Relaxed structures: La2RuPd

In La2RuPd, every Ru atom was replaced by Rh, Os or Ir. Each began in the structure of La2RuPd, and the atoms and the lattice relaxed within its symmetry.

La2RuPd (Amm2), relaxed in PBEsol (doubtful: two programs disagree under PBEsol):
{"group": "Amm2", "cell": {"a": 4.425, "b": 4.093, "c": 10.271}, "sites": [["La", "2a", 0, 0, 0.9916], ["La", "2b", 0.5, 0, 0.2843], ["Pd", "2b", 0.5, 0, 0.5736], ["Ru", "2a", 0, 0, 0.7573]]}

La2RuPd (Amm2), relaxed in r2SCAN+D3(BJ):
{"group": "Amm2", "cell": {"a": 4.541, "b": 4.102, "c": 10.246}, "sites": [["La", "2a", 0, 0, 0.9897], ["La", "2b", 0.5, 0, 0.284], ["Pd", "2b", 0.5, 0, 0.5736], ["Ru", "2a", 0, 0, 0.7594]]}

La2RuPd (Amm2), relaxed in HSE06:
{"group": "Amm2", "cell": {"a": 4.549, "b": 4.131, "c": 10.411}, "sites": [["La", "2a", 0, 0, 0.9872], ["La", "2b", 0.5, 0, 0.2815], ["Pd", "2b", 0.5, 0, 0.5745], ["Ru", "2a", 0, 0, 0.7635]]}

La2RuPd (Amm2), relaxed in HISS:
{"group": "Amm2", "cell": {"a": 4.568, "b": 4.142, "c": 10.437}, "sites": [["La", "2a", 0, 0, 0.9856], ["La", "2b", 0.5, 0, 0.2803], ["Pd", "2b", 0.5, 0, 0.5748], ["Ru", "2a", 0, 0, 0.7661]]}

La2RhPd (Amm2), relaxed in PBEsol (doubtful: two programs disagree under PBEsol):
{"group": "Amm2", "cell": {"a": 4.382, "b": 3.941, "c": 10.885}, "sites": [["La", "2a", 0, 0, 0.0093], ["La", "2b", 0.5, 0, 0.2847], ["Pd", "2b", 0.5, 0, 0.5658], ["Rh", "2a", 0, 0, 0.7468]]}

La2RhPd (Amm2), relaxed in r2SCAN+D3(BJ):
{"group": "Amm2", "cell": {"a": 4.421, "b": 3.963, "c": 10.959}, "sites": [["La", "2a", 0, 0, 0.0086], ["La", "2b", 0.5, 0, 0.2843], ["Pd", "2b", 0.5, 0, 0.5652], ["Rh", "2a", 0, 0, 0.7486]]}

La2RhPd (Amm2), relaxed in HSE06:
{"group": "Amm2", "cell": {"a": 4.529, "b": 3.979, "c": 10.908}, "sites": [["La", "2a", 0, 0, 0.0062], ["La", "2b", 0.5, 0, 0.2828], ["Pd", "2b", 0.5, 0, 0.5666], ["Rh", "2a", 0, 0, 0.7512]]}

La2RhPd (Amm2), relaxed in HISS:
{"group": "Amm2", "cell": {"a": 4.573, "b": 3.983, "c": 10.874}, "sites": [["La", "2a", 0, 0, 0.0048], ["La", "2b", 0.5, 0, 0.2818], ["Pd", "2b", 0.5, 0, 0.5669], ["Rh", "2a", 0, 0, 0.7532]]}

La2OsPd (Amm2), relaxed in PBEsol (doubtful: two programs disagree under PBEsol):
{"group": "Amm2", "cell": {"a": 4.418, "b": 3.925, "c": 10.788}, "sites": [["La", "2a", 0, 0, 0.01], ["La", "2b", 0.5, 0, 0.2903], ["Os", "2a", 0, 0, 0.7355], ["Pd", "2b", 0.5, 0, 0.5709]]}

La2OsPd (Amm2), relaxed in r2SCAN+D3(BJ):
{"group": "Amm2", "cell": {"a": 4.692, "b": 3.748, "c": 10.781}, "sites": [["La", "2a", 0, 0, 0.0111], ["La", "2b", 0.5, 0, 0.2877], ["Os", "2a", 0, 0, 0.7408], ["Pd", "2b", 0.5, 0, 0.5671]]}

La2OsPd (Amm2), relaxed in HSE06:
{"group": "Amm2", "cell": {"a": 4.765, "b": 3.749, "c": 10.794}, "sites": [["La", "2a", 0, 0, 0.0115], ["La", "2b", 0.5, 0, 0.287], ["Os", "2a", 0, 0, 0.7401], ["Pd", "2b", 0.5, 0, 0.5681]]}

La2OsPd (Amm2), relaxed in HISS:
{"group": "Amm2", "cell": {"a": 4.815, "b": 3.736, "c": 10.772}, "sites": [["La", "2a", 0, 0, 0.0108], ["La", "2b", 0.5, 0, 0.2863], ["Os", "2a", 0, 0, 0.7417], ["Pd", "2b", 0.5, 0, 0.5679]]}

La2IrPd (Amm2), relaxed in r2SCAN+D3(BJ):
{"group": "Amm2", "cell": {"a": 4.453, "b": 3.955, "c": 10.946}, "sites": [["Ir", "2a", 0, 0, 0.7438], ["La", "2a", 0, 0, 0.0117], ["La", "2b", 0.5, 0, 0.2862], ["Pd", "2b", 0.5, 0, 0.565]]}

La2IrPd (Amm2), relaxed in HSE06:
{"group": "Amm2", "cell": {"a": 4.558, "b": 3.957, "c": 10.897}, "sites": [["Ir", "2a", 0, 0, 0.7432], ["La", "2a", 0, 0, 0.0122], ["La", "2b", 0.5, 0, 0.2853], ["Pd", "2b", 0.5, 0, 0.566]]}

La2IrPd (Amm2), relaxed in HISS:
{"group": "Amm2", "cell": {"a": 4.594, "b": 3.962, "c": 10.865}, "sites": [["Ir", "2a", 0, 0, 0.7433], ["La", "2a", 0, 0, 0.0119], ["La", "2b", 0.5, 0, 0.2849], ["Pd", "2b", 0.5, 0, 0.5666]]}
